SrCaSCl2 (P2/m)

SrCaSCl2 was built from Ca2SCl2 (R-3m) by replacing 50% of the Ca by Sr in an ordered pattern.

Structure relaxed by r2SCAN+D3(BJ) in our DFT code. Relaxed separately: the hybrid HSE06+D3(BJ) (our DFT code) and rVV10 (our DFT code).

Computing times, on virtual CPUs of a shared AMD EPYC server
Method | k-points | One run
r2SCAN+D3(BJ) (our DFT code) | 6×4×3 | 77 s on 1 CPU
r2SCAN+D3(BJ) (VASP) | 6×4×3 | not given
rVV10 (our DFT code) | 6×4×3 | 32 s on 1 CPU
r2SCAN+D4 (our DFT code) | 6×4×3 | 44 s on 1 CPU
DD-PBE0 (our DFT code) | 3×2×2 | 48 s on 1 CPU
HSE06+D3(BJ) (our DFT code) | 4×3×2 | 66 s on 1 CPU
One run is the wall time to compute the 10-atom cell from scratch, at fixed geometry with those k-points, plus any analysis of its bands, orbitals and charges, which differs between methods. One run of DD-PBE0 (our DFT code) leaves out the run for its permittivity. Semilocal runs correct the energies, forces and stresses of HSE06+D3(BJ) (our DFT code) for a coarse k-mesh, and a single run's time leaves them out.

The formation energy's elemental references include the S8 molecule. HSE06+D3(BJ) (our DFT code): In tests on layered crystals, this functional made a layer's own lattice about 1% too small, and put the layers about 3% too close. The HSE06+D3(BJ) k-mesh is coarse, which can put its gap about 0.05 eV off.

data_SrCaSCl2
_symmetry_space_group_name_H-M 'P2/m'
_symmetry_Int_Tables_number 10
_cell_length_a 7.257
_cell_length_b 4.17
_cell_length_c 9.441
_cell_angle_alpha 90
_cell_angle_beta 105.68
_cell_angle_gamma 90
loop_
_atom_site_label
_atom_site_fract_x
_atom_site_fract_y
_atom_site_fract_z
S1 0 0 0
S2 0.5 0.5 0
Cl1 0.2358 0 0.6518
Cl2 0.3037 0.5 0.3321
Sr1 0.0986 0.5 0.8046
Ca1 0.3942 0 0.175

Sr has 3 Cl at 2.86 and 3 S at 3.00 Å; Ca has 3 Cl at 2.74 and 3 S at 2.89 Å.

Property | r2SCAN+D3(BJ) | HSE06+D3(BJ) | rVV10
Band gap (eV) | 4.03 | 4.67 | 3.45
Formation energy (eV/atom) | −2.700 | −2.643 | −2.522
Volume per atom (Å³) | 27.51 | 26.51 | 27.58
Bulk modulus (GPa) | 23 | 28 | 26
Harmonic-mean electron mass (m_e) | 0.710 | 0.646 | 0.697
Harmonic-mean hole mass (m_e) | 1.16 | 1.05 | 1.07

In r2SCAN+D3(BJ) the gap is indirect; the valence edge is mainly S p; the conduction edge is mainly Sr d and Ca d. The hybrid DD-PBE0 in our DFT code disagrees on the band gap, giving 5.90 eV.

At 0 K, rVV10 finds no imaginary vibration at the zone centre. Its r2SCAN+D3(BJ) energy of mixing from Ca2SCl2 and Sr2SCl2 in the R-3m structure is +9 meV/atom.